Relaxed structures: MgZnGa2Al2O8

One point defect at a time was put into MgZnGa2Al2O8: O vacancy (next to 2 Al, 1 Ga and 1 Mg); Mg-on-Ga antisite. The perfect cell has 28 atoms. Its lattice was held, and the atoms relaxed.

A neutral O vacancy (next to 2 Al, 1 Ga and 1 Mg) in MgZnGa2Al2O8 (Imm2), 28-atom cell, relaxed in r2SCAN (VASP):
27
Lattice="-5.7653 0 0 0 -5.8451 0 0 0 8.2326" pbc="T T T"
Ga 0 -0.006 0.015
O -4.432 -4.388 0.193
O -1.334 -4.388 0.193
Mg -2.883 -1.462 1.07
O 0 -5.621 2.015
O 0 -3.032 1.986
Al -4.382 -4.285 2.088
Al -1.383 -4.285 2.088
O -2.883 -3.165 2.115
Zn 0 -1.411 3.124
Ga -2.883 -0.126 3.675
O -4.225 -4.4 3.943
O -1.54 -4.4 3.943
Ga -2.883 -3.001 4.198
O -4.207 -1.51 4.279
O -1.558 -1.51 4.279
Mg 0 -4.386 5.156
O -2.883 -2.76 6.144
O -2.883 -0.202 6.134
Al -4.304 -1.418 6.182
Al -1.461 -1.418 6.182
O 0 -2.735 6.25
O 0 -0.163 6.26
Zn -2.883 -4.432 7.188
O -4.432 -1.453 8.119
O -1.334 -1.453 8.119
Ga 0 -2.906 8.196

A neutral O vacancy (next to 2 Al, 1 Ga and 1 Mg) in MgZnGa2Al2O8 (Imm2), 28-atom cell, relaxed in PBEsol (VASP):
27
Lattice="-5.7769 0 0 0 -5.8539 0 0 0 8.2492" pbc="T T T"
Ga 0 -0.006 0.01
O -4.438 -4.398 0.185
O -1.339 -4.398 0.185
Mg -2.888 -1.438 1.093
O 0 -5.64 2.018
O 0 -3.042 1.987
Al -4.384 -4.302 2.09
Al -1.393 -4.302 2.09
O -2.888 -3.165 2.119
Zn 0 -1.421 3.122
Ga -2.888 -0.117 3.731
O -4.233 -4.406 3.955
O -1.544 -4.406 3.955
Ga -2.888 -3.004 4.197
O -4.222 -1.518 4.285
O -1.555 -1.518 4.285
Mg 0 -4.39 5.17
O -2.888 -0.191 6.119
O -2.888 -2.765 6.154
Al -4.316 -1.424 6.195
Al -1.461 -1.424 6.195
O 0 -2.74 6.268
O 0 -0.164 6.27
Zn -2.888 -4.436 7.198
O -4.437 -1.451 8.135
O -1.34 -1.451 8.135
Ga 0 -2.906 8.216

A neutral Mg-on-Ga antisite in MgZnGa2Al2O8 (Imm2), 28-atom cell, spin-polarized, relaxed in r2SCAN (VASP):
28
Lattice="-5.7653 0 0 0 -5.8451 0 0 0 8.2326" pbc="T T T"
O -4.41 -4.423 0.178
O -1.355 -4.423 0.178
Mg -2.883 -1.446 1.02
O 0 -5.684 2.007
O 0 -3.143 2.045
O -2.883 -5.675 2.144
Al -4.315 -4.388 2.07
Al -1.45 -4.388 2.07
O -2.883 -3.096 2.121
Zn 0 -1.488 3.072
O -4.211 -4.385 3.977
O -1.555 -4.385 3.977
Ga -2.883 -5.84 4.11
Ga -2.883 -2.929 4.111
O -4.206 -1.463 4.255
O -1.559 -1.463 4.255
Mg 0 -4.354 5.152
O -2.883 -2.752 6.111
O -2.883 -0.177 6.081
O 0 -2.71 6.186
Al -4.351 -1.462 6.188
Al -1.414 -1.462 6.188
O 0 -0.149 6.223
Zn -2.883 -4.402 7.207
O -4.407 -1.411 8.063
O -1.358 -1.411 8.063
Mg 0 -2.904 8.22
Ga 0 -0.019 8.219

A neutral Mg-on-Ga antisite in MgZnGa2Al2O8 (Imm2), 28-atom cell, spin-polarized, relaxed in PBEsol (VASP):
28
Lattice="-5.7769 0 0 0 -5.8539 0 0 0 8.2492" pbc="T T T"
O -4.417 -4.435 0.175
O -1.36 -4.435 0.175
Mg -2.888 -1.445 1.024
O 0 -5.695 2.014
Al -4.322 -4.393 2.073
Al -1.454 -4.393 2.073
O -2.888 -3.097 2.124
O 0 -3.144 2.051
O -2.888 -5.683 2.151
Zn 0 -1.492 3.076
O -4.218 -4.389 3.986
O -1.559 -4.389 3.986
Ga -2.888 -5.845 4.118
Ga -2.888 -2.934 4.118
O -4.216 -1.464 4.261
O -1.561 -1.464 4.261
Mg 0 -4.36 5.163
O -2.888 -2.76 6.125
O -2.888 -0.175 6.093
O 0 -2.714 6.196
Al -4.36 -1.462 6.2
Al -1.417 -1.462 6.2
O 0 -0.148 6.235
Zn -2.888 -4.413 7.222
O -4.416 -1.414 8.08
O -1.361 -1.414 8.08
Mg 0 -2.914 8.236
Ga 0 -0.021 8.237
